Relaxed structures: Nb2W2STe7

One point defect at a time was put into Nb2W2STe7: Nb-on-W antisite (next to 3 S and 3 Te); Te interstitial; Li interstitial. The perfect cell has 36 atoms. Its lattice was held, and the atoms relaxed.

Nb2W2STe7 (P3m1), relaxed in r2SCAN+rVV10:
{"group": "P3m1", "cell": {"a": 3.554, "c": 27.804}, "sites": [["Nb", "1a", 0, 0, 0.131], ["Nb", "1a", 0, 0, 0.6221], ["S", "1a", 0, 0, 0.315], ["Te", "1a", 0, 0, 0.431], ["Te", "1a", 0, 0, 0.8119], ["Te", "1a", 0, 0, 0.9409], ["Te", "1b", "1/3", "2/3", 0.0638], ["Te", "1b", "1/3", "2/3", 0.1986], ["Te", "1b", "1/3", "2/3", 0.5547], ["Te", "1b", "1/3", "2/3", 0.6892], ["W", "1b", "1/3", "2/3", 0.3653], ["W", "1b", "1/3", "2/3", 0.8764]]}

Nb2W2STe7 (P3m1), relaxed in rVV10:
{"group": "P3m1", "cell": {"a": 3.604, "c": 27.944}, "sites": [["Nb", "1a", 0, 0, 0.1314], ["Nb", "1a", 0, 0, 0.6219], ["S", "1a", 0, 0, 0.3142], ["Te", "1a", 0, 0, 0.4315], ["Te", "1a", 0, 0, 0.8112], ["Te", "1a", 0, 0, 0.942], ["Te", "1b", "1/3", "2/3", 0.0633], ["Te", "1b", "1/3", "2/3", 0.1997], ["Te", "1b", "1/3", "2/3", 0.5537], ["Te", "1b", "1/3", "2/3", 0.6897], ["W", "1b", "1/3", "2/3", 0.3647], ["W", "1b", "1/3", "2/3", 0.8766]]}

A neutral Nb-on-W antisite (next to 3 S and 3 Te) in Nb2W2STe7 (P3m1), 36-atom cell, relaxed in r2SCAN+rVV10:
{"group": "P31m", "cell": {"a": 6.156, "c": 27.804}, "sites": [["Nb", "1a", 0, 0, 0.3631], ["Nb", "3c", 0, 0.3333, 0.6224], ["Nb", "3c", 0, 0.3337, 0.1309], ["S", "3c", 0, 0.3449, 0.3144], ["Te", "1a", 0, 0, 0.0638], ["Te", "1a", 0, 0, 0.1984], ["Te", "1a", 0, 0, 0.555], ["Te", "1a", 0, 0, 0.6897], ["Te", "2b", "1/3", "2/3", 0.0636], ["Te", "2b", "1/3", "2/3", 0.1986], ["Te", "2b", "1/3", "2/3", 0.5551], ["Te", "2b", "1/3", "2/3", 0.6897], ["Te", "3c", 0, 0.3333, 0.9415], ["Te", "3c", 0, 0.3333, 0.8125], ["Te", "3c", 0, 0.3384, 0.4306], ["W", "1a", 0, 0, 0.877], ["W", "2b", "1/3", "2/3", 0.364], ["W", "2b", "1/3", "2/3", 0.877]]}

A neutral Nb-on-W antisite (next to 3 S and 3 Te) in Nb2W2STe7 (P3m1), 36-atom cell, relaxed in rVV10:
{"group": "P31m", "cell": {"a": 6.243, "c": 27.944}, "sites": [["Nb", "1a", 0, 0, 0.3627], ["Nb", "3c", 0, 0.3329, 0.6221], ["Nb", "3c", 0, 0.3335, 0.1312], ["S", "3c", 0, 0.3446, 0.3139], ["Te", "1a", 0, 0, 0.0632], ["Te", "1a", 0, 0, 0.1996], ["Te", "1a", 0, 0, 0.5537], ["Te", "1a", 0, 0, 0.6902], ["Te", "2b", "1/3", "2/3", 0.0632], ["Te", "2b", "1/3", "2/3", 0.1997], ["Te", "2b", "1/3", "2/3", 0.554], ["Te", "2b", "1/3", "2/3", 0.6901], ["Te", "3c", 0, 0.3333, 0.9424], ["Te", "3c", 0, 0.3334, 0.8117], ["Te", "3c", 0, 0.3376, 0.4312], ["W", "1a", 0, 0, 0.8771], ["W", "2b", "1/3", "2/3", 0.3637], ["W", "2b", "1/3", "2/3", 0.8771]]}

A neutral Te interstitial in Nb2W2STe7 (P3m1), 36-atom cell, relaxed in r2SCAN+rVV10 (doubtful: the cell, or its vacuum, may be too small for this result):
37
Lattice="5.3311 -3.0779 0 -5.3311 -3.0779 0 0 0 -27.8042" pbc="T T T"
Te -1.338 -3.335 -26.476
Te 2.218 -3.335 -26.479
Te 0.44 -0.255 -26.476
W -3.111 -2.307 -24.714
W 0.443 -2.31 -24.718
W 3.995 -2.312 -24.714
Te -1.33 -3.336 -22.932
Te 2.216 -3.334 -22.929
Te 0.445 -0.262 -22.933
Te 4.055 -2.36 -19.914
Te -3.042 -2.341 -19.915
Te 0.476 -2.333 -19.801
Nb -1.362 -3.482 -18.03
Nb 2.314 -3.395 -18.041
Nb -4.778 -3.245 -18.03
Te 0.461 -2.325 -16.363
Te 4.049 -2.362 -16.093
Te -3.044 -2.334 -16.092
Te 1.2 -2.746 -13.78
Te -5.015 -3.253 -11.286
Te -1.462 -3.255 -11.286
Te 2.118 -3.269 -11.1
W -1.384 -5.263 -9.408
W -3.238 -2.317 -9.407
W 0.256 -2.194 -9.424
S 2.105 -3.261 -8.079
S -5.009 -3.262 -8.02
S -1.452 -3.256 -8.02
Te 0.381 -4.317 -5.336
Te -1.402 -1.24 -5.334
Te 2.155 -1.245 -5.337
Nb -1.395 -5.346 -3.485
Nb -3.172 -2.272 -3.485
Nb 0.383 -2.269 -3.484
Te 0.386 -4.324 -1.651
Te -1.391 -1.246 -1.651
Te -3.168 -4.325 -1.649

A neutral Te interstitial in Nb2W2STe7 (P3m1), 36-atom cell, relaxed in rVV10 (doubtful: the cell, or its vacuum, may be too small for this result):
37
Lattice="5.4065 -3.1214 0 -5.4065 -3.1214 0 0 0 -27.9438" pbc="T T T"
Te -1.376 -3.375 -26.624
Te 2.23 -3.374 -26.625
Te 0.427 -0.251 -26.624
W -3.176 -2.333 -24.831
W 0.428 -2.334 -24.837
W 4.031 -2.335 -24.831
Te -1.369 -3.374 -23.019
Te 2.225 -3.372 -23.018
Te 0.43 -0.258 -23.02
Te -3.143 -2.352 -20.012
Te 4.054 -2.372 -20.012
Te 0.425 -2.345 -19.877
Nb -1.462 -3.517 -18.093
Nb 2.31 -3.432 -18.104
Nb -4.909 -3.248 -18.096
Te 0.395 -2.328 -16.441
Te 4.046 -2.37 -16.113
Te -3.151 -2.347 -16.112
Te 1.192 -2.771 -13.853
Te -5.023 -3.322 -11.385
Te -1.423 -3.327 -11.384
Te 2.223 -3.346 -11.179
W -1.337 -5.357 -9.464
W -3.224 -2.381 -9.464
W 0.319 -2.248 -9.485
S -5.021 -3.334 -8.063
S -1.411 -3.324 -8.063
S 2.194 -3.331 -8.122
Te -3.196 -4.393 -5.395
Te 0.412 -4.387 -5.395
Te -1.397 -1.265 -5.394
Nb -1.392 -5.43 -3.518
Nb -3.195 -2.311 -3.518
Nb 0.409 -2.309 -3.518
Te -3.193 -4.393 -1.657
Te 0.412 -4.392 -1.658
Te -1.391 -1.271 -1.658

A neutral Li interstitial in Nb2W2STe7 (P3m1), 36-atom cell, relaxed in r2SCAN+rVV10:
37
Lattice="5.3311 -3.0779 0 -5.3311 -3.0779 0 0 0 -27.8042" pbc="T T T"
Te -5.325 -3.074 -26.133
Te -1.771 -3.074 -26.137
Te 1.783 -3.074 -26.137
W -1.773 -5.125 -24.349
W 0.006 -2.051 -24.349
W -3.546 -2.047 -24.349
Te -5.325 -3.074 -22.561
Te -1.771 -3.074 -22.559
Te 1.783 -3.074 -22.559
Te -3.554 -2.052 -19.291
Te -0.001 -2.052 -19.29
Te 3.553 -2.053 -19.29
Nb -5.33 -3.077 -17.436
Nb -1.778 -3.08 -17.434
Nb 1.774 -3.078 -17.434
Te -3.556 -2.053 -15.567
Te -0.002 -2.051 -15.567
Te 3.553 -2.054 -15.567
Te -1.789 -3.085 -12.299
Te 1.765 -3.085 -12.299
Te -0.012 -0.007 -12.257
W -0.012 -2.108 -10.462
W -3.524 -2.035 -10.462
W 3.499 -2.035 -10.462
S -0.013 -0.008 -9.127
S -1.79 -3.085 -9.033
S 1.765 -3.085 -9.033
Li -5.322 -3.073 -6.855
Te -1.821 -5.097 -5.299
Te 0.006 -2.107 -5.299
Te -3.497 -2.019 -5.299
Nb -5.326 -3.075 -3.457
Nb -1.771 -3.073 -3.415
Nb 1.784 -3.075 -3.415
Te -1.76 -5.132 -1.578
Te -3.558 -2.054 -1.578
Te 0.007 -2.036 -1.578

A neutral Li interstitial in Nb2W2STe7 (P3m1), 36-atom cell, relaxed in rVV10:
37
Lattice="5.4065 -3.1214 0 -5.4065 -3.1214 0 0 0 -27.9438" pbc="T T T"
Te -5.397 -3.116 -26.297
Te -1.793 -3.116 -26.302
Te 1.812 -3.116 -26.302
W -1.795 -5.196 -24.48
W -3.593 -2.074 -24.479
W 0.009 -2.078 -24.48
Te -5.397 -3.116 -22.659
Te -1.793 -3.116 -22.656
Te 1.811 -3.116 -22.656
Te -3.606 -2.082 -19.392
Te -0.002 -2.082 -19.392
Te 3.602 -2.082 -19.392
Nb -1.805 -3.124 -17.506
Nb 1.799 -3.122 -17.506
Nb -0.002 -0.001 -17.508
Te -3.608 -2.083 -15.609
Te -0.003 -2.081 -15.609
Te 3.602 -2.084 -15.609
Te -1.819 -3.131 -12.349
Te 1.785 -3.131 -12.349
Te -0.017 -0.01 -12.305
W -3.573 -2.063 -10.474
W -0.017 -2.147 -10.475
W 3.539 -2.063 -10.475
S -0.018 -0.01 -9.138
S -1.819 -3.131 -9.025
S 1.785 -3.131 -9.025
Li -5.395 -3.115 -6.88
Te -1.855 -5.161 -5.388
Te 0.009 -2.148 -5.388
Te -3.533 -2.04 -5.387
Nb -5.398 -3.117 -3.525
Nb -1.793 -3.116 -3.468
Nb 1.812 -3.116 -3.468
Te -1.78 -5.205 -1.606
Te -3.608 -2.083 -1.606
Te 0.009 -2.061 -1.606
